Relaxed structures from a DFT study of Mg on Y's site in YOF (R-3m)

They can include metastable forms and reference structures, such as a clean host or a free molecule. Learned potentials proposed many of the starting structures, and made any amorphous part.

A periodic cell (F22MgO22Y21, charge -1), relaxed in r2SCAN:
66
Lattice="7.5924 -6.5752 0 -7.5924 -2.1917 6.2998 -1.8981 -7.6711 -6.2998" pbc="T T T"
F 0.027 -8.795 -5.633
Y 3.813 -13.166 -4.559
Y 1.909 -9.865 -4.56
Y -1.894 -9.849 -4.568
O -1.899 -7.664 -4.137
O 3.799 -10.995 -3.996
O -0.001 -10.944 -3.989
O 1.893 -7.663 -4.011
O 0.012 -13.14 -2.274
O -5.708 -9.87 -2.318
O 1.914 -9.868 -2.314
O 5.684 -9.857 -2.306
O -1.896 -9.76 -2.293
O -3.709 -6.63 -2.274
O -0.082 -6.634 -2.279
Mg -1.896 -7.674 -2.037
Y 3.82 -11.007 -1.726
Y -3.775 -10.912 -1.745
Y -0.016 -10.904 -1.729
Y -5.64 -7.672 -1.722
Y 1.856 -7.681 -1.736
Y 5.678 -7.672 -1.738
Y -0.037 -4.437 -1.718
F -5.678 -12.047 -0.699
F -1.905 -12.001 -0.72
F 1.921 -12.049 -0.699
F -7.585 -8.78 -0.688
F 3.781 -8.787 -0.689
F 1.876 -5.495 -0.709
F -0.018 -2.196 -0.688
F -3.922 -8.85 -0.61
F 0.127 -8.843 -0.604
F -1.901 -5.338 -0.61
F -1.886 -14.19 0.649
F -3.787 -11.01 0.726
F -0.013 -11.023 0.711
F -1.902 -7.662 0.718
F 5.655 -7.686 0.668
F -5.727 -7.63 0.706
F 1.936 -7.632 0.718
F -3.834 -4.374 0.727
F 0.049 -4.376 0.711
F 3.772 -4.379 0.68
Y -1.901 -12.062 1.744
Y -7.603 -8.776 1.74
Y -3.785 -8.753 1.715
Y 3.785 -8.767 1.733
Y -0.027 -8.748 1.712
Y -1.897 -5.492 1.717
Y -5.715 -5.481 1.755
Y 1.911 -5.469 1.764
O -1.902 -9.864 2.289
O 1.868 -9.857 2.29
O -7.605 -6.599 2.326
O -3.806 -6.571 2.3
O 0.012 -6.567 2.297
O 3.815 -6.562 2.312
O -1.885 -3.283 2.287
O -3.804 -8.766 4.014
O -0.017 -8.757 4.015
O -5.704 -5.481 4.017
O -1.893 -5.474 4.007
Y -3.795 -6.569 4.562
Y 0.007 -6.564 4.564
Y -5.708 -3.285 4.559
F -1.903 -7.662 5.624

A periodic cell (F22MgO22Y21, charge +1), relaxed in r2SCAN:
66
Lattice="7.5924 -6.5752 0 -7.5924 -2.1917 6.2998 -1.8981 -7.6711 -6.2998" pbc="T T T"
F -0.148 -8.69 -5.479
Y 3.692 -13.096 -4.715
Y -1.938 -9.902 -4.52
Y 1.868 -9.829 -4.536
O -0.01 -10.964 -4.01
O -2.008 -7.61 -3.997
O 1.898 -7.623 -4.021
O 1.919 -14.187 -3.909
O 3.757 -10.997 -3.938
O -2.847 -7.132 -2.846
O -1.869 -9.815 -2.265
O 1.88 -9.811 -2.258
O 5.708 -9.775 -2.327
O -0.047 -13.154 -2.243
O -0.044 -6.64 -2.233
Y -0.027 -10.937 -1.757
Y 5.704 -7.625 -1.765
Y -3.8 -10.91 -1.717
Y 3.846 -10.757 -1.699
Y -5.839 -7.819 -1.675
Y 1.893 -7.62 -1.731
Y -0.063 -4.426 -1.695
Mg -1.565 -7.877 -1.489
F 2.449 -12.369 -1.162
F -1.936 -12.012 -0.673
F -7.62 -8.802 -0.655
F -3.946 -8.745 -0.669
F 3.81 -8.716 -0.685
F 1.876 -5.476 -0.672
F -2.011 -5.328 -0.669
F -0.027 -2.194 -0.655
F -5.78 -12.016 -0.617
F 0.028 -8.807 -0.61
F 0.174 -11.144 0.547
F -1.901 -7.638 0.533
F -1.919 -14.228 0.682
F -3.816 -10.986 0.718
F -5.806 -7.571 0.695
F 1.937 -7.639 0.73
F 5.663 -7.638 0.688
F -0.016 -4.379 0.717
F 3.762 -4.374 0.668
F -3.937 -4.32 0.695
Y -1.904 -12.06 1.724
Y -3.786 -8.746 1.69
Y 0.006 -8.727 1.738
Y -1.935 -5.469 1.708
Y 3.765 -8.758 1.766
Y -7.589 -8.72 1.818
Y -5.711 -5.478 1.808
Y 1.879 -5.469 1.766
O -1.865 -9.842 2.211
O 1.835 -9.855 2.33
O -3.8 -6.569 2.272
O -0.041 -6.557 2.288
O -1.928 -3.277 2.294
O -7.632 -6.575 2.358
O -3.785 -8.745 3.984
O -0.025 -8.728 4.026
O -5.726 -5.496 4.024
O -1.94 -5.438 4.019
O -3.856 -2.256 3.998
Y -3.823 -6.553 4.55
Y -0.052 -6.536 4.567
Y -5.759 -3.314 4.596
F -1.928 -7.636 5.598

A periodic cell (F22MgO22Y21, charge +3), relaxed in r2SCAN:
66
Lattice="7.5924 -6.5752 0 -7.5924 -2.1917 6.2998 -1.8981 -7.6711 -6.2998" pbc="T T T"
F -0.347 -8.577 -5.306
Y 3.649 -13.064 -4.784
Y -1.928 -10.014 -4.572
Y 1.882 -9.835 -4.543
O 0.01 -10.987 -4.02
O 1.916 -7.637 -4.032
O 1.943 -14.19 -3.932
O 3.761 -11.006 -3.95
O -2.214 -7.493 -3.511
O -3.136 -6.951 -2.637
O -0.033 -13.166 -2.273
O -1.867 -9.813 -2.301
O 1.907 -9.812 -2.267
O 5.71 -9.794 -2.337
O -0.067 -6.641 -2.307
Y 0.013 -10.953 -1.757
Y 5.714 -7.63 -1.778
Y -3.81 -10.912 -1.716
Y 3.853 -10.78 -1.685
Y -5.806 -7.793 -1.69
Y 1.896 -7.632 -1.74
Y -0.053 -4.406 -1.731
Mg -1.587 -7.863 -1.423
F 2.292 -12.273 -1.042
F -1.916 -12.06 -0.68
F -7.583 -8.808 -0.678
F 0.037 -8.781 -0.653
F -3.871 -8.721 -0.716
F 3.866 -8.707 -0.669
F 1.849 -5.483 -0.719
F -1.987 -5.41 -0.719
F 0.015 -2.221 -0.68
F -5.866 -11.968 -0.574
F 0.142 -11.071 0.566
F -1.876 -7.669 0.568
F 3.752 -4.376 0.631
F -1.905 -14.371 0.746
F -3.806 -10.993 0.691
F -5.759 -7.615 0.689
F 1.948 -7.644 0.712
F -0.02 -4.403 0.702
F -3.875 -4.328 0.685
F 5.822 -7.59 0.763
Y -1.894 -12.062 1.706
Y -3.762 -8.766 1.673
Y -7.507 -8.68 1.747
Y 0.017 -8.748 1.712
Y -5.688 -5.464 1.742
Y -1.936 -5.5 1.694
Y 1.879 -5.499 1.743
Y 3.793 -8.763 1.751
O -1.86 -9.866 2.226
O 1.874 -9.848 2.31
O -7.607 -6.555 2.315
O -3.8 -6.587 2.256
O -0.034 -6.568 2.293
O -1.923 -3.311 2.296
O -3.789 -8.756 3.964
O -0.013 -8.739 3.997
O -5.718 -5.49 3.969
O -1.955 -5.439 4.015
O -3.832 -2.238 3.985
Y -3.843 -6.561 4.522
Y -0.044 -6.546 4.551
Y -5.746 -3.308 4.555
F -1.936 -7.644 5.564

A periodic cell (F22MgO22Y21, atomic moments summing to 0.9 μB), relaxed in r2SCAN:
66
Lattice="7.5924 -6.5752 0 -7.5924 -2.1917 6.2998 -1.8981 -7.6711 -6.2998" pbc="T T T"
F -0.124 -8.7 -5.528
Y 3.757 -13.136 -4.638
Y -1.921 -9.866 -4.507
Y 1.893 -9.849 -4.546
O 3.784 -10.996 -3.992
O 0.004 -10.944 -3.991
O 1.889 -7.657 -4.012
O -1.999 -7.612 -3.949
O -0.001 -13.157 -2.289
O 1.921 -9.859 -2.283
O -1.893 -9.819 -2.259
O 5.691 -9.825 -2.339
O -3.516 -6.738 -2.337
O -0.043 -6.605 -2.255
Y 5.694 -7.66 -1.763
Y 3.862 -10.954 -1.743
Y -3.793 -10.933 -1.727
Y 0.002 -10.939 -1.736
Mg -1.735 -7.767 -1.674
Y -5.677 -7.736 -1.737
Y 1.881 -7.665 -1.734
Y -0.023 -4.4 -1.714
F 2.063 -12.153 -0.826
F -1.902 -12.05 -0.69
F -7.559 -8.779 -0.708
F 0.031 -8.79 -0.669
F 3.822 -8.788 -0.691
F 1.889 -5.475 -0.695
F -0.005 -2.197 -0.7
F -5.756 -12.011 -0.645
F -3.962 -8.858 -0.615
F -1.898 -5.279 -0.613
F -1.918 -7.644 0.519
F 0.062 -11.033 0.634
F -1.885 -14.262 0.667
F -3.794 -11.017 0.72
F 5.705 -7.661 0.675
F -5.756 -7.63 0.722
F 1.929 -7.649 0.691
F -3.859 -4.367 0.719
F 3.775 -4.372 0.674
F 0.044 -4.348 0.731
Y -1.896 -12.054 1.716
Y -3.797 -8.76 1.697
Y 3.783 -8.776 1.723
Y -0.009 -8.748 1.695
Y -5.698 -5.483 1.748
Y -1.908 -5.478 1.707
Y 1.892 -5.464 1.747
Y -7.603 -8.741 1.797
O -1.885 -9.843 2.236
O 1.859 -9.852 2.287
O -7.611 -6.573 2.324
O -3.782 -6.585 2.275
O -0.018 -6.573 2.27
O 3.812 -6.552 2.312
O -1.904 -3.286 2.293
O -3.794 -8.767 3.999
O -0.019 -8.747 4.001
O -5.69 -5.482 3.994
O -1.911 -5.467 4.016
O -3.82 -2.217 3.965
Y -3.802 -6.572 4.548
Y -0.003 -6.563 4.55
Y -5.724 -3.287 4.552
F -1.911 -7.659 5.617

A periodic cell (F22MgO22Y21, charge +2, atomic moments summing to 0.9 μB), relaxed in r2SCAN:
66
Lattice="7.5924 -6.5752 0 -7.5924 -2.1917 6.2998 -1.8981 -7.6711 -6.2998" pbc="T T T"
F -0.221 -8.653 -5.395
Y 3.602 -13.036 -4.806
Y -1.922 -9.995 -4.557
Y 1.863 -9.817 -4.532
O -0.008 -10.986 -4.019
O 1.957 -14.168 -3.898
O 3.753 -11.02 -3.934
O -2.14 -7.535 -3.901
O -2.844 -7.111 -2.812
O -5.741 -9.915 -2.294
O -1.854 -9.777 -2.294
O 1.88 -9.802 -2.263
O 5.704 -9.791 -2.323
O -0.077 -6.676 -2.274
O -0.049 -13.161 -2.244
Y -0.022 -10.938 -1.76
Y 5.711 -7.632 -1.771
Y -3.795 -10.904 -1.719
Y 3.83 -10.727 -1.674
Y -5.859 -7.811 -1.659
Y 1.892 -7.618 -1.732
Y -0.068 -4.437 -1.715
Mg -1.52 -7.906 -1.39
F 2.438 -12.357 -1.153
F -1.934 -12.019 -0.675
F -3.881 -8.683 -0.724
F 3.828 -8.688 -0.664
F 1.85 -5.489 -0.693
F -2.037 -5.409 -0.723
F -0.01 -2.217 -0.654
F -5.816 -11.988 -0.596
F -7.616 -8.812 -0.641
F 0.064 -8.816 -0.586
F 0.17 -11.145 0.547
F -1.87 -7.657 0.576
F 3.717 -4.357 0.633
F -1.928 -14.29 0.709
F -3.816 -10.978 0.706
F -5.786 -7.589 0.689
F 1.954 -7.629 0.748
F 5.737 -7.605 0.719
F -0.035 -4.404 0.702
F -3.912 -4.311 0.69
Y -1.898 -12.061 1.721
Y -3.76 -8.752 1.685
Y -1.944 -5.482 1.71
Y 3.78 -8.753 1.774
Y -7.515 -8.7 1.784
Y 0.018 -8.734 1.756
Y -5.704 -5.468 1.793
Y 1.867 -5.49 1.77
O -1.852 -9.861 2.218
O 1.858 -9.853 2.332
O -5.676 -9.809 2.269
O -7.626 -6.58 2.34
O -3.805 -6.573 2.256
O -0.043 -6.556 2.299
O -1.923 -3.286 2.292
O -3.783 -8.75 3.97
O -0.02 -8.729 4.036
O -5.738 -5.496 4.007
O -1.956 -5.43 4.019
Y -3.844 -6.55 4.519
Y -0.06 -6.533 4.562
Y -5.756 -3.318 4.588
F -1.955 -7.626 5.571

A periodic cell (F22MgO22Y21, charge +2, atomic moments summing to 0.9 μB), relaxed in r2SCAN:
66
Lattice="7.5924 -6.5752 0 -7.5924 -2.1917 6.2998 -1.8981 -7.6711 -6.2998" pbc="T T T"
F -0.337 -8.588 -5.311
Y 3.623 -13.045 -4.796
Y -1.928 -10.011 -4.558
Y 1.875 -9.82 -4.537
O 0.01 -10.989 -4.018
O 1.95 -14.178 -3.928
O 3.759 -11.016 -3.94
O -2.222 -7.482 -3.615
O -3.04 -7.005 -2.623
O -0.041 -13.18 -2.265
O -1.853 -9.802 -2.297
O 1.903 -9.804 -2.264
O 5.705 -9.799 -2.331
O -0.069 -6.664 -2.292
Y 0.009 -10.962 -1.756
Y 5.716 -7.635 -1.777
Y -3.795 -10.914 -1.719
Y 3.842 -10.753 -1.681
Y -5.829 -7.804 -1.684
Y 1.9 -7.621 -1.738
Y -0.055 -4.425 -1.723
Mg -1.521 -7.908 -1.454
F 2.328 -12.294 -1.101
F -1.913 -12.063 -0.67
F -7.587 -8.826 -0.657
F -3.9 -8.72 -0.71
F 3.868 -8.69 -0.652
F 1.858 -5.48 -0.701
F -2.008 -5.382 -0.704
F 0.01 -2.228 -0.669
F -5.865 -11.95 -0.573
F 0.057 -8.807 -0.634
F -1.87 -7.666 0.531
F 0.156 -11.102 0.564
F 3.737 -4.352 0.627
F -1.909 -14.37 0.733
F -3.802 -10.998 0.693
F -5.776 -7.585 0.682
F 1.947 -7.639 0.717
F -0.018 -4.405 0.703
F -3.907 -4.327 0.681
F 5.825 -7.581 0.754
Y -1.891 -12.055 1.714
Y -3.759 -8.756 1.671
Y 0.017 -8.744 1.726
Y -1.941 -5.489 1.696
Y 1.868 -5.496 1.748
Y 3.784 -8.764 1.757
Y -7.507 -8.684 1.768
Y -5.694 -5.464 1.766
O -1.858 -9.858 2.214
O -3.795 -6.58 2.241
O -5.672 -9.813 2.253
O 1.866 -9.845 2.314
O -7.619 -6.563 2.326
O -0.046 -6.564 2.286
O -1.927 -3.299 2.281
O -3.782 -8.758 3.965
O -0.018 -8.738 4.012
O -5.722 -5.497 3.98
O -1.955 -5.435 4.023
O -3.829 -2.238 3.982
Y -3.839 -6.56 4.514
Y -0.054 -6.55 4.551
Y -5.752 -3.312 4.557
F -1.951 -7.64 5.562

A periodic cell (F22MgO22Y21, atomic moments summing to 0.8 μB), relaxed in r2SCAN:
66
Lattice="7.5924 -6.5752 0 -7.5924 -2.1917 6.2998 -1.8981 -7.6711 -6.2998" pbc="T T T"
F -0.045 -8.759 -5.553
Y 3.759 -13.143 -4.599
Y -1.886 -9.91 -4.51
Y 1.914 -9.869 -4.538
O -1.944 -7.646 -4.068
O 1.938 -14.237 -3.96
O 0.018 -10.97 -3.97
O 3.803 -11.012 -3.979
O 1.916 -7.672 -3.989
O 0.024 -13.17 -2.264
O -5.688 -9.897 -2.306
O 1.944 -9.885 -2.284
O 5.713 -9.858 -2.315
O -1.865 -9.755 -2.261
O -3.525 -6.738 -2.303
O -0.087 -6.675 -2.255
Y 3.871 -10.991 -1.725
Y -3.761 -10.937 -1.712
Y 0.019 -10.936 -1.717
Y -5.64 -7.729 -1.713
Y 1.888 -7.698 -1.712
Y 5.712 -7.686 -1.731
Y -0.009 -4.444 -1.703
Mg -1.791 -7.74 -1.615
F 2.051 -12.139 -0.766
F -1.881 -12.016 -0.696
F -7.537 -8.794 -0.664
F 3.821 -8.814 -0.677
F 1.88 -5.516 -0.704
F 0.005 -2.228 -0.665
F -5.696 -12.038 -0.648
F -3.898 -8.858 -0.605
F 0.112 -8.845 -0.609
F -1.879 -5.343 -0.607
F -1.877 -7.678 0.537
F -1.86 -14.239 0.673
F 0.067 -11.069 0.682
F -3.771 -11.027 0.746
F -5.703 -7.651 0.733
F 1.965 -7.657 0.722
F 5.702 -7.69 0.692
F -3.812 -4.389 0.743
F 0.062 -4.392 0.741
F 3.772 -4.396 0.684
Y -1.869 -12.075 1.74
Y -3.763 -8.782 1.725
Y 0.02 -8.772 1.725
Y 3.807 -8.79 1.746
Y -1.881 -5.505 1.732
Y -7.549 -8.758 1.793
Y -5.669 -5.5 1.765
Y 1.913 -5.496 1.774
O -1.858 -9.864 2.271
O 1.892 -9.874 2.31
O -7.574 -6.605 2.348
O -3.756 -6.608 2.3
O 0.006 -6.6 2.299
O -1.871 -3.308 2.318
O -3.775 -8.791 4.026
O 0.01 -8.772 4.038
O -5.673 -5.501 4.02
O -1.881 -5.486 4.035
Y -3.778 -6.591 4.569
Y 0.024 -6.582 4.581
Y -5.692 -3.307 4.583
F -1.888 -7.677 5.644

A periodic cell (F44MgO44Y43, charge -1), relaxed in r2SCAN:
132
Lattice="-1.8981 -1.0959 12.5995 -11.3886 2.1917 -6.2998 3.7962 -10.9587 -6.2998" pbc="T T T"
O -7.587 -8.771 -10.406
O -5.78 -7.73 -8.573
O -7.588 -4.386 -8.599
Mg -7.588 -8.773 -8.322
Y -3.851 -8.776 -8.019
Y -5.726 -5.537 -8.017
F -1.904 -9.876 -6.975
F -3.815 -6.59 -6.986
F -9.474 -3.3 -6.974
F -7.59 -6.459 -6.914
F -7.591 -8.771 -5.585
F -0.001 -8.772 -5.608
F -3.763 -8.744 -5.579
F -9.528 -5.473 -5.579
F -5.657 -5.474 -5.579
F -1.902 -5.488 -5.607
F -7.593 -2.188 -5.6
F -9.457 1.078 -5.624
Y -5.705 -9.855 -4.583
Y 1.921 -9.883 -4.554
Y -7.592 -6.597 -4.582
Y -9.491 -3.284 -4.55
Y -5.692 -3.295 -4.558
Y -7.589 -0.001 -4.56
Y -1.888 -9.869 -4.549
Y -3.787 -6.579 -4.549
Y 0.01 -6.59 -4.544
O -5.684 -7.668 -3.993
O -1.883 -7.674 -3.987
O 1.902 -7.689 -3.996
O -7.594 -4.385 -4.005
O -3.787 -4.383 -3.988
O -9.496 -1.089 -3.996
O -5.687 -1.102 -4.003
O -5.688 -9.865 -2.282
O -1.882 -9.871 -2.28
O 1.991 -9.924 -2.275
O -7.59 -6.579 -2.282
O -3.787 -6.579 -2.278
O 0.016 -6.594 -2.271
O -9.491 -3.276 -2.282
O -5.695 -3.295 -2.287
O -1.888 -3.294 -2.282
O -7.579 -0.008 -2.303
O -3.793 -0.005 -2.285
O -11.383 0.101 -2.276
Y -9.487 -7.675 -1.729
Y -5.693 -7.676 -1.726
Y -1.885 -7.683 -1.719
Y 1.937 -7.731 -1.717
Y -7.596 -4.383 -1.734
Y -3.791 -4.386 -1.723
Y 0.01 -4.401 -1.719
Y -5.693 -1.101 -1.73
Y -1.888 -1.098 -1.734
Y -9.509 -1.044 -1.723
F -7.588 -8.771 -0.678
F -3.789 -8.772 -0.675
F 0.022 -8.788 -0.688
F -9.49 -5.468 -0.688
F -5.688 -5.48 -0.678
F -1.892 -5.485 -0.675
F -7.586 -2.188 -0.677
F -3.799 -2.206 -0.691
F 0.009 -2.195 -0.684
F -9.378 1.03 -0.616
F -0.028 -10.937 0.72
F -5.687 -7.671 0.693
F -1.89 -7.678 0.695
F -9.486 -7.644 0.674
F -7.59 -4.396 0.691
F -3.786 -4.389 0.697
F 0.005 -4.391 0.691
F -9.494 -1.135 0.717
F -5.68 -1.104 0.697
F -1.919 -1.118 0.67
Y -7.605 -8.783 1.748
Y -9.485 -5.49 1.742
Y -5.695 -5.492 1.749
Y -11.384 -2.202 1.748
Y -7.588 -2.197 1.739
Y -3.791 -2.198 1.74
Y 0.005 -2.174 1.745
Y -3.803 -8.769 1.754
Y -0.008 -8.767 1.751
Y -1.895 -5.475 1.753
O -5.699 -9.86 2.307
O -1.912 -9.863 2.312
O 1.889 -9.861 2.303
O -7.588 -6.592 2.307
O -3.79 -6.578 2.303
O -0.007 -6.57 2.311
O -9.483 -3.299 2.304
O -5.694 -3.304 2.295
O -1.883 -3.286 2.302
O -11.383 -0.014 2.302
O -7.585 -0.005 2.295
O -3.78 -0.003 2.305
O -3.808 -8.768 4.026
O -0.005 -8.766 4.021
O -5.7 -5.494 4.022
O -1.896 -5.469 4.024
O -11.382 -2.202 4.019
O -7.585 -2.199 4.013
O -3.803 -2.205 3.996
Y -1.91 -9.866 4.58
Y -3.796 -6.574 4.577
Y 0 -6.567 4.575
Y -9.483 -3.3 4.575
Y -5.692 -3.3 4.572
Y -1.87 -3.236 4.576
Y -11.381 0 4.571
Y -7.581 -0.002 4.568
Y -3.736 -0.014 4.579
F 0.004 -10.964 5.616
F -1.898 -7.672 5.627
F -7.601 -4.396 5.625
F -3.795 -4.38 5.626
F 0.005 -4.364 5.609
F -9.473 -1.105 5.612
F -5.686 -1.107 5.625
F -2.006 -1.166 5.683
F 0.003 -6.576 6.994
F -5.696 -3.299 6.993
F -1.885 -3.332 7.018
F -7.592 0.001 6.995
Y -3.789 -4.389 8.044
Y -5.692 -1.098 8.04
Y -1.878 -1.089 8.015
O -1.896 -5.5 8.611
O -3.795 -2.198 8.591
O -1.891 -1.098 10.313

A periodic cell (F44MgO44Y43, charge +1), relaxed in r2SCAN:
132
Lattice="-1.8981 -1.0959 12.5995 -11.3886 2.1917 -6.2998 3.7962 -10.9587 -6.2998" pbc="T T T"
O -7.677 -8.721 -10.304
O -5.704 -7.749 -8.561
O -7.542 -4.326 -8.617
Y -3.778 -8.774 -8.025
Y -5.709 -5.544 -8.025
Mg -7.229 -8.982 -7.805
F -1.883 -9.872 -6.973
F -3.789 -6.586 -6.985
F -7.681 -6.492 -7
F -9.457 -3.254 -6.99
F -7.555 -8.783 -5.771
F -3.768 -8.765 -5.596
F -0.008 -8.758 -5.628
F -5.689 -5.502 -5.627
F -1.884 -5.494 -5.614
F -9.598 -5.448 -5.621
F -7.58 -2.185 -5.613
F -9.61 1.163 -5.51
Y 1.826 -9.823 -4.736
Y -5.682 -9.867 -4.566
Y -7.584 -6.588 -4.613
Y -3.795 -6.577 -4.582
Y -5.693 -3.295 -4.573
Y -1.903 -9.865 -4.537
Y 0.001 -6.562 -4.54
Y -9.487 -3.295 -4.541
Y -7.589 -0.007 -4.549
O -5.704 -7.68 -4.026
O -1.878 -7.677 -4.005
O -7.599 -4.403 -4.032
O -3.794 -4.391 -4.016
O -9.485 -1.109 -4.002
O -5.696 -1.1 -4.004
O 1.881 -7.733 -3.929
O 2.872 -10.43 -2.855
O -5.696 -9.86 -2.288
O -7.584 -6.577 -2.307
O -3.789 -6.58 -2.311
O -9.475 -3.296 -2.28
O -5.693 -3.299 -2.299
O -1.9 -3.286 -2.3
O -11.332 0.038 -2.253
O -7.578 -0.007 -2.289
O -3.793 -0.008 -2.29
O -1.914 -9.87 -2.238
O 0 -6.548 -2.246
Y -1.916 -7.655 -1.76
Y -1.891 -1.103 -1.761
Y -9.456 -7.675 -1.75
Y -5.697 -7.668 -1.743
Y 1.979 -7.494 -1.698
Y -7.584 -4.397 -1.74
Y -3.799 -4.384 -1.741
Y -0.009 -4.351 -1.729
Y -9.471 -1.103 -1.719
Y -5.688 -1.106 -1.731
F 0.568 -9.094 -1.149
F -7.587 -8.765 -0.675
F -3.807 -8.735 -0.67
F -9.484 -5.489 -0.683
F -5.678 -5.489 -0.687
F -1.918 -5.486 -0.663
F -7.563 -2.196 -0.664
F -3.795 -2.198 -0.687
F -0.004 -2.188 -0.673
F -9.418 1.06 -0.654
F -1.686 -7.807 0.547
F -0.076 -10.883 0.681
F -9.5 -7.677 0.682
F -5.704 -7.671 0.706
F -7.592 -4.411 0.689
F -3.791 -4.366 0.701
F 0.014 -4.386 0.695
F -9.482 -1.103 0.698
F -5.65 -1.081 0.725
F -1.909 -1.088 0.683
Y -3.781 -8.784 1.725
Y -9.471 -5.477 1.731
Y -5.679 -5.492 1.728
Y -1.875 -5.47 1.744
Y -11.38 -2.182 1.739
Y -7.589 -2.194 1.736
Y -3.793 -2.208 1.733
Y 0.022 -8.779 1.795
Y -7.544 -8.741 1.785
Y 0.001 -2.243 1.79
O -3.735 -6.6 2.244
O -5.667 -9.864 2.287
O -1.905 -9.86 2.318
O 1.931 -9.877 2.262
O -7.589 -6.592 2.308
O -0.011 -6.572 2.325
O -9.485 -3.277 2.285
O -5.706 -3.308 2.287
O -1.879 -3.288 2.305
O -11.389 0.026 2.282
O -7.582 0.002 2.303
O -3.751 0.044 2.375
O -3.792 -8.762 4.01
O 0.02 -8.779 4.011
O -5.682 -5.526 3.992
O -1.889 -5.46 4.024
O -3.818 -2.272 3.981
O -11.387 -2.171 4.006
O -7.591 -2.181 4.022
Y -1.914 -9.86 4.552
Y -3.773 -6.576 4.561
Y 0.003 -6.571 4.585
Y -5.712 -3.355 4.562
Y -1.861 -3.254 4.584
Y -9.468 -3.247 4.564
Y -3.907 -0.163 4.607
Y -11.404 0.019 4.563
Y -7.617 0.009 4.58
F -0.003 -10.96 5.579
F -1.88 -7.676 5.618
F -7.583 -4.406 5.613
F -3.801 -4.393 5.627
F 0.018 -4.401 5.629
F -5.692 -1.15 5.609
F -2.01 -1.058 5.602
F -9.539 -1.057 5.656
F 0.007 -6.615 7.025
F -5.701 -3.297 6.991
F -1.881 -3.284 6.972
F -7.569 -0.008 6.975
Y -3.798 -4.386 8.018
Y -5.701 -1.102 8.048
Y -1.886 -1.092 7.988
O -1.894 -5.476 8.596
O -3.786 -2.181 8.56
O -1.901 -1.093 10.295

A periodic cell (F44MgO44Y43, atomic moments summing to 0.9 μB), relaxed in r2SCAN:
132
Lattice="-1.8981 -1.0959 12.5995 -11.3886 2.1917 -6.2998 3.7962 -10.9587 -6.2998" pbc="T T T"
O -7.691 -8.713 -10.251
O -5.752 -7.709 -8.555
O -7.588 -4.357 -8.622
Mg -7.43 -8.864 -7.977
Y -3.825 -8.767 -8.025
Y -5.717 -5.511 -8.015
F -1.901 -9.869 -6.982
F -3.803 -6.579 -6.986
F -9.473 -3.298 -6.989
F -7.596 -6.411 -6.924
F -7.603 -8.759 -5.784
F -3.782 -8.757 -5.605
F -0.014 -8.762 -5.624
F -9.547 -5.463 -5.596
F -5.654 -5.469 -5.588
F -1.895 -5.486 -5.612
F -7.6 -2.177 -5.609
F -9.593 1.154 -5.538
Y -5.703 -9.855 -4.594
Y -1.905 -9.863 -4.555
Y 1.864 -9.847 -4.641
Y -7.594 -6.58 -4.597
Y -3.794 -6.576 -4.559
Y -0.001 -6.573 -4.55
Y -9.494 -3.286 -4.554
Y -5.697 -3.288 -4.562
Y -7.605 0.006 -4.553
O -5.71 -7.678 -4.024
O -1.887 -7.676 -3.999
O 1.889 -7.707 -3.989
O -7.597 -4.385 -4.019
O -3.79 -4.383 -3.997
O -9.507 -1.088 -3.998
O -5.704 -1.091 -4.007
O 2.19 -10.034 -2.33
O -5.696 -9.861 -2.299
O -1.887 -9.881 -2.279
O -7.59 -6.575 -2.293
O -3.787 -6.587 -2.292
O 0.025 -6.587 -2.274
O -9.49 -3.284 -2.286
O -5.694 -3.29 -2.289
O -1.894 -3.289 -2.288
O -7.592 0 -2.293
O -3.794 -0.002 -2.292
O -11.386 0.063 -2.254
Y -9.477 -7.673 -1.75
Y -5.699 -7.675 -1.74
Y -1.879 -7.684 -1.739
Y 1.97 -7.672 -1.736
Y -7.595 -4.386 -1.74
Y -3.793 -4.39 -1.733
Y 0.003 -4.387 -1.725
Y -9.502 -1.072 -1.724
Y -5.698 -1.094 -1.735
Y -1.89 -1.101 -1.747
F 0.158 -8.865 -0.813
F -7.585 -8.772 -0.688
F -3.796 -8.762 -0.68
F -9.496 -5.488 -0.687
F -5.688 -5.482 -0.683
F -1.896 -5.487 -0.68
F -7.586 -2.189 -0.674
F -3.792 -2.193 -0.686
F 0.004 -2.196 -0.684
F -9.461 1.08 -0.678
F -1.83 -7.711 0.643
F -0.042 -10.924 0.707
F -9.486 -7.688 0.677
F -5.71 -7.671 0.697
F -7.598 -4.399 0.686
F -3.793 -4.38 0.693
F 0.002 -4.379 0.697
F -9.495 -1.102 0.695
F -5.676 -1.09 0.701
F -1.888 -1.093 0.681
Y -3.802 -8.773 1.735
Y 0.008 -8.773 1.739
Y -9.486 -5.477 1.728
Y -5.694 -5.485 1.739
Y -1.893 -5.481 1.742
Y -11.39 -2.188 1.741
Y -7.597 -2.19 1.735
Y -3.798 -2.202 1.729
Y -7.603 -8.748 1.795
Y -0.022 -2.196 1.795
O -5.706 -9.852 2.296
O -1.913 -9.858 2.298
O 1.914 -9.873 2.273
O -7.595 -6.58 2.308
O -3.78 -6.586 2.276
O -0.01 -6.573 2.304
O -9.49 -3.284 2.287
O -5.705 -3.294 2.285
O -1.896 -3.29 2.302
O -11.392 0.023 2.283
O -7.595 0.005 2.286
O -3.774 0.021 2.313
O -3.807 -8.764 4.011
O 0.005 -8.776 3.993
O -5.694 -5.494 4.009
O -1.898 -5.474 4.017
O -11.388 -2.184 4.008
O -7.6 -2.181 4.021
O -3.816 -2.215 3.976
Y -1.913 -9.861 4.553
Y -3.793 -6.573 4.566
Y 0 -6.574 4.567
Y -9.491 -3.277 4.567
Y -5.705 -3.306 4.564
Y -1.884 -3.26 4.582
Y -3.766 -0.068 4.563
Y -11.4 0.015 4.564
Y -7.596 0.011 4.565
F -0.006 -10.955 5.609
F -1.891 -7.675 5.613
F -7.606 -4.391 5.615
F -3.801 -4.377 5.62
F 0.003 -4.384 5.615
F -9.534 -1.064 5.644
F -5.672 -1.108 5.608
F -2.042 -1.175 5.674
F 0 -6.589 7
F -5.706 -3.293 6.988
F -1.885 -3.329 7.008
F -7.595 -0.004 6.982
Y -3.792 -4.388 8.037
Y -5.7 -1.095 8.036
Y -1.894 -1.092 8.002
O -1.896 -5.493 8.605
O -3.796 -2.192 8.578
O -1.903 -1.093 10.307
